Relaxed structures: In2Ga5P7

A uniaxial stress strained In2Ga5P7 along [1-100]. Positive strain is tensile. Indices refer to the conventional cell of the ordered crystal (R3m). On the cubic axes of the simpler crystal in which Ga and In aren't told apart, [1-100] is of the type <211>. The atoms and the rest of the lattice relaxed, so that the only stress is the imposed one.

In2Ga5P7 (R3m), relaxed in PBEsol (VASP):
{"group": "R3m", "cell": {"a": 3.93, "c": 67.676}, "sites": [["Ga", "3a", 0, 0, 0.0026], ["Ga", "3a", 0, 0, 0.1403], ["Ga", "3a", 0, 0, 0.4277], ["Ga", "3a", 0, 0, 0.5715], ["Ga", "3a", 0, 0, 0.7151], ["In", "3a", 0, 0, 0.2867], ["In", "3a", 0, 0, 0.8556], ["P", "3a", 0, 0, 0.1055], ["P", "3a", 0, 0, 0.2492], ["P", "3a", 0, 0, 0.3929], ["P", "3a", 0, 0, 0.5368], ["P", "3a", 0, 0, 0.6803], ["P", "3a", 0, 0, 0.8181], ["P", "3a", 0, 0, 0.9679]]}

In2Ga5P7 (R3m), +1.5% uniaxial strain along [1-100], relaxed in PBEsol (VASP):
{"group": "Cm", "cell": {"a": 6.909, "b": 3.912, "c": 22.603, "beta": 95.51}, "sites": [["Ga", "2a", 0.073, 0.5, 0.7167], ["Ga", "2a", 0.2853, 0, 0.8546], ["Ga", "2a", 0.3603, 0.5, 0.5789], ["Ga", "2a", 0.4288, 0, 0.2855], ["Ga", "2a", 0.4978, 0.5, 0.9923], ["In", "2a", 0.1456, 0, 0.433], ["In", "2a", 0.2143, 0.5, 0.1398], ["P", "2a", 0.0312, 0, 0.0964], ["P", "2a", 0.1065, 0.5, 0.8215], ["P", "2a", 0.1815, 0, 0.5459], ["P", "2a", 0.25, 0.5, 0.2526], ["P", "2a", 0.319, 0, 0.9593], ["P", "2a", 0.3942, 0.5, 0.6837], ["P", "2a", 0.4625, 0, 0.3897]]}

In2Ga5P7 (R3m), +3% uniaxial strain along [1-100], relaxed in PBEsol (VASP):
{"group": "Cm", "cell": {"a": 7.011, "b": 3.897, "c": 22.534, "beta": 95.32}, "sites": [["Ga", "2a", 0.0733, 0.5, 0.7166], ["Ga", "2a", 0.2855, 0, 0.8545], ["Ga", "2a", 0.3605, 0.5, 0.5787], ["Ga", "2a", 0.429, 0, 0.2854], ["Ga", "2a", 0.498, 0.5, 0.9922], ["In", "2a", 0.147, 0, 0.4327], ["In", "2a", 0.2156, 0.5, 0.1395], ["P", "2a", 0.0307, 0, 0.0967], ["P", "2a", 0.1059, 0.5, 0.8217], ["P", "2a", 0.1809, 0, 0.5459], ["P", "2a", 0.2494, 0.5, 0.2527], ["P", "2a", 0.3184, 0, 0.9595], ["P", "2a", 0.3937, 0.5, 0.6838], ["P", "2a", 0.4622, 0, 0.3899]]}

In2Ga5P7 (R3m), +4.5% uniaxial strain along [1-100], relaxed in PBEsol (VASP):
{"group": "Cm", "cell": {"a": 7.113, "b": 3.882, "c": 22.455, "beta": 95.15}, "sites": [["Ga", "2a", 0.0734, 0.5, 0.7164], ["Ga", "2a", 0.2857, 0, 0.8544], ["Ga", "2a", 0.3604, 0.5, 0.5785], ["Ga", "2a", 0.4291, 0, 0.2853], ["Ga", "2a", 0.4983, 0.5, 0.9922], ["In", "2a", 0.1483, 0, 0.4324], ["In", "2a", 0.2167, 0.5, 0.1393], ["P", "2a", 0.0303, 0, 0.097], ["P", "2a", 0.1055, 0.5, 0.8218], ["P", "2a", 0.1803, 0, 0.546], ["P", "2a", 0.249, 0.5, 0.2529], ["P", "2a", 0.318, 0, 0.9598], ["P", "2a", 0.3932, 0.5, 0.6839], ["P", "2a", 0.4619, 0, 0.3902]]}

In2Ga5P7 (R3m), +4.5% uniaxial strain along [1-100], other dimensions held, relaxed in PBEsol (VASP):
{"group": "Cm", "cell": {"a": 7.113, "b": 3.93, "c": 22.683, "beta": 96.0}, "sites": [["Ga", "2a", 0.0728, 0.5, 0.7165], ["Ga", "2a", 0.2858, 0, 0.8545], ["Ga", "2a", 0.3591, 0.5, 0.5786], ["Ga", "2a", 0.4289, 0, 0.2854], ["Ga", "2a", 0.4989, 0.5, 0.9924], ["In", "2a", 0.1481, 0, 0.4323], ["In", "2a", 0.2175, 0.5, 0.1393], ["P", "2a", 0.0314, 0, 0.0971], ["P", "2a", 0.1058, 0.5, 0.8217], ["P", "2a", 0.1792, 0, 0.5457], ["P", "2a", 0.249, 0.5, 0.2527], ["P", "2a", 0.3189, 0, 0.9597], ["P", "2a", 0.3928, 0.5, 0.6838], ["P", "2a", 0.4619, 0, 0.3902]]}
